Relaxed structures: CaBe2P2

In CaBe2P2, every Be atom was replaced by Mg, Zn or Cd. Each began in the structure of CaBe2P2, and the atoms and the lattice relaxed within its symmetry.

CaBe2P2 (P-3m1), relaxed in LDA (GPAW):
{"group": "P-3m1", "cell": {"a": 3.685, "c": 6.486}, "sites": [["Be", "2d", "1/3", "2/3", 0.6243], ["Ca", "1a", 0, 0, 0], ["P", "2d", "1/3", "2/3", 0.2826]]}

CaMg2P2 (P-3m1), relaxed in LDA (GPAW):
{"group": "P-3m1", "cell": {"a": 4.173, "c": 6.787}, "sites": [["Ca", "1a", 0, 0, 0], ["Mg", "2d", "1/3", "2/3", 0.636], ["P", "2d", "1/3", "2/3", 0.2493]]}
